Relaxed structures: TaNbO5

Films of TaNbO5 with (010) faces were cut to different thicknesses. Each has the bulk's composition, and bare surfaces. Indices refer to the conventional cell of the ordered crystal (P21/m). The in-plane lattice was held at the bulk's, and all atoms relaxed.

TaNbO5 (P21/m), relaxed in r2SCAN (VASP):
{"group": "P2_1/m", "cell": {"a": 3.918, "b": 3.833, "c": 12.986, "beta": 90.07}, "sites": [["Nb", "2e", 0.059, 0.75, 0.8964], ["O", "2e", 0.0043, 0.25, 0.5648], ["O", "2e", 0.0045, 0.25, 0.9347], ["O", "2e", 0.0101, 0.75, 0.7506], ["O", "2e", 0.4848, 0.25, 0.1001], ["O", "2e", 0.487, 0.25, 0.3982], ["Ta", "2e", 0.0405, 0.75, 0.6044]]}

The (010) surface of TaNbO5 (P21/m), 3.8 Å film, relaxed in r2SCAN (VASP):
14
Lattice="12.9865 0.004 0 -0.0056 3.918 0 0 0 14.9158" pbc="T T F"
O 1.341 1.996 6.339
O 5.158 1.987 6.338
O 7.203 0.073 6.401
O 12.294 0.129 6.399
Nb 1.342 3.781 6.833
Ta 5.154 3.858 6.803
O 3.251 0.065 6.946
O 9.73 3.857 7.97
Ta 7.827 0.064 8.112
Nb 11.639 0.141 8.083
O 0.687 3.793 8.517
O 5.778 3.849 8.515
O 7.823 1.935 8.578
O 11.64 1.926 8.577

The (010) surface of TaNbO5 (P21/m), 5.7 Å film, relaxed in r2SCAN (VASP):
21
Lattice="12.9865 0.004 0 -0.0056 3.918 0 0 0 16.8315" pbc="T T F"
O 3.213 0.027 5.841
O 1.356 1.899 6.135
O 5.08 1.95 6.248
Nb 1.415 3.651 6.547
Ta 4.963 3.794 6.591
O 12.525 0.043 6.669
O 6.898 0.065 6.825
Ta 7.927 0.146 8.416
O 9.854 0.074 8.416
Nb 11.702 0.219 8.416
O 7.992 2.047 8.416
O 11.89 2.036 8.416
O 1.738 3.677 8.416
O 4.499 3.802 8.416
O 6.898 0.065 10.007
O 12.525 0.043 10.163
Ta 4.963 3.794 10.24
Nb 1.415 3.651 10.284
O 5.08 1.95 10.583
O 1.356 1.899 10.696
O 3.213 0.027 10.99

The (010) surface of TaNbO5 (P21/m), 7.7 Å film, relaxed in r2SCAN (VASP):
28
Lattice="12.9865 0.004 0 -0.0056 3.918 0 0 0 18.7473" pbc="T T F"
O 1.351 2.01 6.225
O 5.169 2.006 6.237
O 7.141 0.101 6.468
O 12.383 0.128 6.454
O 3.259 0.103 6.553
Nb 1.358 3.777 6.692
Ta 5.174 3.842 6.676
O 9.761 0.081 8.016
Ta 7.881 0.151 8.199
Nb 11.652 0.246 8.161
O 7.799 2.037 8.387
O 11.725 2.05 8.368
O 0.969 3.859 8.497
O 5.514 3.876 8.497
O 7.467 0.046 10.25
O 12.011 0.063 10.25
O 1.256 1.872 10.379
O 5.182 1.885 10.36
Ta 5.1 3.771 10.548
Nb 1.329 3.676 10.586
O 3.22 3.841 10.731
Ta 7.807 0.08 12.071
Nb 11.623 0.145 12.055
O 9.722 3.819 12.194
O 0.598 3.794 12.294
O 5.84 3.821 12.279
O 7.812 1.916 12.51
O 11.629 1.912 12.522

The (010) surface of TaNbO5 (P21/m), 9.6 Å film, relaxed in r2SCAN (VASP):
35
Lattice="12.9865 0.004 0 -0.0056 3.918 0 0 0 20.663" pbc="T T F"
O 1.276 1.996 6.022
O 5.201 1.999 6.059
O 3.237 0.069 6.376
Nb 1.308 3.758 6.523
Ta 5.187 3.85 6.524
O 7.161 0.068 6.581
O 12.319 0.079 6.569
O 9.747 0.05 8.319
Nb 11.657 0.189 8.339
Ta 7.851 0.108 8.365
O 1.099 3.795 8.365
O 5.348 3.854 8.37
O 7.738 2.003 8.473
O 11.767 1.994 8.467
O 7.21 0.004 10.332
O 1.316 1.79 10.332
O 5.149 1.846 10.332
Nb 1.332 3.566 10.332
Ta 5.099 3.682 10.332
O 3.212 3.817 10.332
O 12.255 3.9 10.332
O 7.738 2.003 12.19
O 11.767 1.994 12.196
O 9.747 0.05 12.344
Ta 7.851 0.108 12.298
Nb 11.657 0.189 12.324
O 1.099 3.795 12.298
O 5.348 3.854 12.293
O 7.161 0.068 14.082
O 12.319 0.079 14.094
Nb 1.308 3.758 14.14
Ta 5.187 3.85 14.139
O 3.237 0.069 14.287
O 1.276 1.996 14.641
O 5.201 1.999 14.604
